Relaxed structures: WMo3S4Se4

Biaxial strain was applied to WMo3S4Se4 in the (001) plane. Positive strain is tensile. Indices refer to the conventional cell of the ordered crystal (Pm). The atoms and the rest of the lattice relaxed, so that the only stress is the imposed one.

WMo3S4Se4 (Pm), -1% biaxial strain in the (001) plane, relaxed in PBE+D3(BJ) (VASP):
{"group": "Pm", "cell": {"a": 5.502, "b": 3.181, "c": 12.549, "beta": 90.89}, "sites": [["Mo", "1a", 0.8342, 0, 0.7506], ["Mo", "1b", 0.3334, 0.5, 0.7504], ["Mo", "1b", 0.6622, 0.5, 0.2498], ["S", "1a", 0.1629, 0, 0.628], ["S", "1b", 0.329, 0.5, 0.1247], ["S", "1b", 0.3361, 0.5, 0.3745], ["S", "1b", 0.6709, 0.5, 0.8726], ["Se", "1a", 0.173, 0, 0.8886], ["Se", "1a", 0.827, 0, 0.113], ["Se", "1a", 0.8387, 0, 0.3857], ["Se", "1b", 0.662, 0.5, 0.6128], ["W", "1a", 0.1706, 0, 0.2492]]}

WMo3S4Se4 (Pm), -2% biaxial strain in the (001) plane, relaxed in PBE+D3(BJ) (VASP):
{"group": "Pm", "cell": {"a": 5.446, "b": 3.148, "c": 12.598, "beta": 90.94}, "sites": [["Mo", "1a", 0.8342, 0, 0.7506], ["Mo", "1b", 0.3334, 0.5, 0.7505], ["Mo", "1b", 0.6627, 0.5, 0.2497], ["S", "1a", 0.1626, 0, 0.6276], ["S", "1b", 0.3289, 0.5, 0.1243], ["S", "1b", 0.3366, 0.5, 0.3747], ["S", "1b", 0.6712, 0.5, 0.8731], ["Se", "1a", 0.1733, 0, 0.8891], ["Se", "1a", 0.8264, 0, 0.1124], ["Se", "1a", 0.8389, 0, 0.3863], ["Se", "1b", 0.6616, 0.5, 0.6125], ["W", "1a", 0.1701, 0, 0.2492]]}

WMo3S4Se4 (Pm), -3% biaxial strain in the (001) plane, relaxed in PBE+D3(BJ) (VASP):
{"group": "Pm", "cell": {"a": 5.391, "b": 3.116, "c": 12.652, "beta": 90.92}, "sites": [["Mo", "1a", 0.8342, 0, 0.7506], ["Mo", "1b", 0.3334, 0.5, 0.7505], ["Mo", "1b", 0.6633, 0.5, 0.2497], ["S", "1a", 0.1626, 0, 0.6272], ["S", "1b", 0.3292, 0.5, 0.124], ["S", "1b", 0.3368, 0.5, 0.375], ["S", "1b", 0.6712, 0.5, 0.8735], ["Se", "1a", 0.1732, 0, 0.8895], ["Se", "1a", 0.8263, 0, 0.1118], ["Se", "1a", 0.8388, 0, 0.3868], ["Se", "1b", 0.6615, 0.5, 0.6121], ["W", "1a", 0.1696, 0, 0.2491]]}

WMo3S4Se4 (Pm), -3% biaxial strain in the (001) plane, other dimensions held, relaxed in PBE+D3(BJ) (VASP):
{"group": "Pm", "cell": {"a": 5.391, "b": 3.116, "c": 12.5, "beta": 90.87}, "sites": [["Mo", "1a", 0.8343, 0, 0.7506], ["Mo", "1b", 0.3333, 0.5, 0.7504], ["Mo", "1b", 0.6632, 0.5, 0.2498], ["S", "1a", 0.1629, 0, 0.6257], ["S", "1b", 0.3295, 0.5, 0.1227], ["S", "1b", 0.3364, 0.5, 0.3765], ["S", "1b", 0.6708, 0.5, 0.8749], ["Se", "1a", 0.1731, 0, 0.8908], ["Se", "1a", 0.8264, 0, 0.1104], ["Se", "1a", 0.8386, 0, 0.3883], ["Se", "1b", 0.6617, 0.5, 0.6107], ["W", "1a", 0.1697, 0, 0.2492]]}
